Crystal record: Fe6AlGaSi4 (I4/mmm)

Fe6AlGaSi4 was built from Fe3AlSi2 (P4/mmm) by replacing 50% of the Al by Ga in an ordered pattern.

Structure relaxed by r2SCAN in our DFT code. Relaxed separately: the hybrid HSE06 (our DFT code), PBEsol (our DFT code) and the machine-learned potential PET-OMat-S.

Computing times, on virtual CPUs of a shared AMD EPYC server
Method | k-points | One run
r2SCAN (our DFT code) | 9×9×9 | 78 s on 1 CPU
r2SCAN (GPAW) | 9×9×9 | not given
PBEsol (our DFT code) | 9×9×9 | 63 s on 1 CPU
TPSS (VASP) | 9×9×9 | not given
mBEEF (VASP) | 9×9×9 | not given
HISS (our DFT code) | 9×9×9 | 48 s on 16 CPUs
HSE06 (our DFT code) | 9×9×9 | 71 s on 16 CPUs
PET-OMat-S | n/a | under 1 s on 1 CPU
One run is the wall time to compute the 12-atom cell from scratch, at fixed geometry with those k-points, plus any analysis of its bands, orbitals and charges, which differs between methods.

The properties listed below are for a state with no moment on Fe. HSE06 tends to make a metal's bands too wide and its moments too large, so a GGA is often nearer to measurement. The density of states is a broadened average over interpolated bands, and can be 20% or more from the value at the Fermi level itself.

Property | r2SCAN | HSE06 | PBEsol | PET-OMat-S
Formation energy (eV/atom) | −0.210 | 0.069 | −0.547 | −0.425
Volume per atom (Å³) | 10.57 | 10.40 | 10.58 | 10.91
Bulk modulus (GPa) | n/a | 259 | 240 | 211
Density of states within 0.4 eV of E_F (states/eV per atom) | 0.58 | 0.19 | 0.63 | n/a
Shear modulus (GPa) | n/a | 157 | 139 | 118
Debye temperature from elasticity (K) | n/a | 705 | 667 | 616

It has no band gap in r2SCAN, and the states at the Fermi level are mainly Fe d. It has none in HISS or HSE06 either.

At 0 K, r2SCAN finds no imaginary vibration at the zone centre.

data_Fe6AlGaSi4
_symmetry_space_group_name_H-M 'I4/mmm'
_symmetry_Int_Tables_number 139
_cell_length_a 3.895
_cell_length_b 3.895
_cell_length_c 16.722
_cell_angle_alpha 90
_cell_angle_beta 90
_cell_angle_gamma 90
loop_
_atom_site_label
_atom_site_fract_x
_atom_site_fract_y
_atom_site_fract_z
Ga1 0 0 0.5
Al1 0 0 0
Si1 0 0 0.3324
Si2 0 0 0.1668
Fe1 0 0.5 0.25
Fe2 0 0.5 0.0906